Relaxed structures: Si4CGe3

In Si4CGe3, every Si atom was replaced by Sn or Pb. Each began in the structure of Si4CGe3, and the atoms and the lattice relaxed within its symmetry.

Si4CGe3 (P3m1), relaxed in r2SCAN (our DFT code):
{"group": "P3m1", "cell": {"a": 3.71, "c": 12.389}, "sites": [["C", "1b", "1/3", "2/3", 0.7138], ["Ge", "1b", "1/3", "2/3", 0.2153], ["Ge", "1c", "2/3", "1/3", 0.2948], ["Ge", "1c", "2/3", "1/3", 0.9507], ["Si", "1b", "1/3", "2/3", 0.023], ["Si", "1b", "1/3", "2/3", 0.5581], ["Si", "1c", "2/3", "1/3", 0.487], ["Si", "1c", "2/3", "1/3", 0.7573]]}

Si4CGe3 (P3m1), relaxed in PBEsol (our DFT code):
{"group": "P3m1", "cell": {"a": 3.695, "c": 12.384}, "sites": [["C", "1b", "1/3", "2/3", 0.7149], ["Ge", "1b", "1/3", "2/3", 0.2145], ["Ge", "1c", "2/3", "1/3", 0.2961], ["Ge", "1c", "2/3", "1/3", 0.949], ["Si", "1b", "1/3", "2/3", 0.0226], ["Si", "1b", "1/3", "2/3", 0.5595], ["Si", "1c", "2/3", "1/3", 0.4881], ["Si", "1c", "2/3", "1/3", 0.7555]]}

Si4CGe3 (P3m1), relaxed in optB88-vdW (VASP):
{"group": "P3m1", "cell": {"a": 3.752, "c": 12.554}, "sites": [["C", "1b", "1/3", "2/3", 0.7127], ["Ge", "1b", "1/3", "2/3", 0.2147], ["Ge", "1c", "2/3", "1/3", 0.2969], ["Ge", "1c", "2/3", "1/3", 0.9497], ["Si", "1b", "1/3", "2/3", 0.0224], ["Si", "1b", "1/3", "2/3", 0.5582], ["Si", "1c", "2/3", "1/3", 0.4893], ["Si", "1c", "2/3", "1/3", 0.7561]]}

Si4CGe3 (P3m1), relaxed in MS1 (VASP):
{"group": "P3m1", "cell": {"a": 3.714, "c": 12.357}, "sites": [["C", "1b", "1/3", "2/3", 0.7133], ["Ge", "1b", "1/3", "2/3", 0.2161], ["Ge", "1c", "2/3", "1/3", 0.2944], ["Ge", "1c", "2/3", "1/3", 0.9514], ["Si", "1b", "1/3", "2/3", 0.0231], ["Si", "1b", "1/3", "2/3", 0.557], ["Si", "1c", "2/3", "1/3", 0.4872], ["Si", "1c", "2/3", "1/3", 0.7575]]}

Si4CGe3 (P3m1), relaxed in HSE06 (our DFT code):
{"group": "P3m1", "cell": {"a": 3.708, "c": 12.391}, "sites": [["C", "1b", "1/3", "2/3", 0.7137], ["Ge", "1b", "1/3", "2/3", 0.2155], ["Ge", "1c", "2/3", "1/3", 0.2946], ["Ge", "1c", "2/3", "1/3", 0.9506], ["Si", "1b", "1/3", "2/3", 0.023], ["Si", "1b", "1/3", "2/3", 0.5581], ["Si", "1c", "2/3", "1/3", 0.4872], ["Si", "1c", "2/3", "1/3", 0.7571]]}

Sn4CGe3 (P3m1), relaxed in r2SCAN (our DFT code):
{"group": "P3m1", "cell": {"a": 4.11, "c": 13.898}, "sites": [["C", "1b", "1/3", "2/3", 0.7236], ["Ge", "1b", "1/3", "2/3", 0.2196], ["Ge", "1c", "2/3", "1/3", 0.2761], ["Ge", "1c", "2/3", "1/3", 0.9564], ["Sn", "1b", "1/3", "2/3", 0.0275], ["Sn", "1b", "1/3", "2/3", 0.5656], ["Sn", "1c", "2/3", "1/3", 0.4664], ["Sn", "1c", "2/3", "1/3", 0.7648]]}

Sn4CGe3 (P3m1), relaxed in PBEsol (our DFT code):
{"group": "P3m1", "cell": {"a": 4.081, "c": 13.914}, "sites": [["C", "1b", "1/3", "2/3", 0.7249], ["Ge", "1b", "1/3", "2/3", 0.2189], ["Ge", "1c", "2/3", "1/3", 0.2753], ["Ge", "1c", "2/3", "1/3", 0.9554], ["Sn", "1b", "1/3", "2/3", 0.0278], ["Sn", "1b", "1/3", "2/3", 0.5679], ["Sn", "1c", "2/3", "1/3", 0.4653], ["Sn", "1c", "2/3", "1/3", 0.7645]]}

Sn4CGe3 (P3m1), relaxed in HSE06 (our DFT code):
{"group": "P3m1", "cell": {"a": 4.109, "c": 13.847}, "sites": [["C", "1b", "1/3", "2/3", 0.7228], ["Ge", "1b", "1/3", "2/3", 0.22], ["Ge", "1c", "2/3", "1/3", 0.2773], ["Ge", "1c", "2/3", "1/3", 0.9562], ["Sn", "1b", "1/3", "2/3", 0.0275], ["Sn", "1b", "1/3", "2/3", 0.5643], ["Sn", "1c", "2/3", "1/3", 0.4679], ["Sn", "1c", "2/3", "1/3", 0.7639]]}

Pb4CGe3 (P3m1), unstable to distortion according to a learned potential, relaxed in PBEsol (our DFT code):
{"group": "P3m1", "cell": {"a": 3.753, "c": 17.42}, "sites": [["C", "1b", "1/3", "2/3", 0.7337], ["Ge", "1b", "1/3", "2/3", 0.2069], ["Ge", "1c", "2/3", "1/3", 0.2652], ["Ge", "1c", "2/3", "1/3", 0.9444], ["Pb", "1b", "1/3", "2/3", 0.0465], ["Pb", "1b", "1/3", "2/3", 0.6001], ["Pb", "1c", "2/3", "1/3", 0.4271], ["Pb", "1c", "2/3", "1/3", 0.7762]]}

Pb4CGe3 (P3m1), unstable to distortion according to a learned potential, relaxed in optB88-vdW (VASP):
{"group": "P3m1", "cell": {"a": 3.825, "c": 17.867}, "sites": [["C", "1b", "1/3", "2/3", 0.7311], ["Ge", "1b", "1/3", "2/3", 0.2083], ["Ge", "1c", "2/3", "1/3", 0.2664], ["Ge", "1c", "2/3", "1/3", 0.9442], ["Pb", "1b", "1/3", "2/3", 0.0477], ["Pb", "1b", "1/3", "2/3", 0.5994], ["Pb", "1c", "2/3", "1/3", 0.4276], ["Pb", "1c", "2/3", "1/3", 0.7752]]}

Pb4CGe3 (P3m1), unstable to distortion according to a learned potential, relaxed in MS1 (VASP):
{"group": "P3m1", "cell": {"a": 3.814, "c": 17.165}, "sites": [["C", "1b", "1/3", "2/3", 0.7366], ["Ge", "1b", "1/3", "2/3", 0.208], ["Ge", "1c", "2/3", "1/3", 0.2598], ["Ge", "1c", "2/3", "1/3", 0.9483], ["Pb", "1b", "1/3", "2/3", 0.0453], ["Pb", "1b", "1/3", "2/3", 0.5995], ["Pb", "1c", "2/3", "1/3", 0.4233], ["Pb", "1c", "2/3", "1/3", 0.7793]]}

Pb4CGe3 (P3m1), unstable to distortion according to a learned potential, relaxed in HSE06 (our DFT code):
{"group": "P3m1", "cell": {"a": 3.82, "c": 17.505}, "sites": [["C", "1b", "1/3", "2/3", 0.7449], ["Ge", "1b", "1/3", "2/3", 0.2007], ["Ge", "1c", "2/3", "1/3", 0.2524], ["Ge", "1c", "2/3", "1/3", 0.95], ["Pb", "1b", "1/3", "2/3", 0.0429], ["Pb", "1b", "1/3", "2/3", 0.6118], ["Pb", "1c", "2/3", "1/3", 0.4124], ["Pb", "1c", "2/3", "1/3", 0.7849]]}
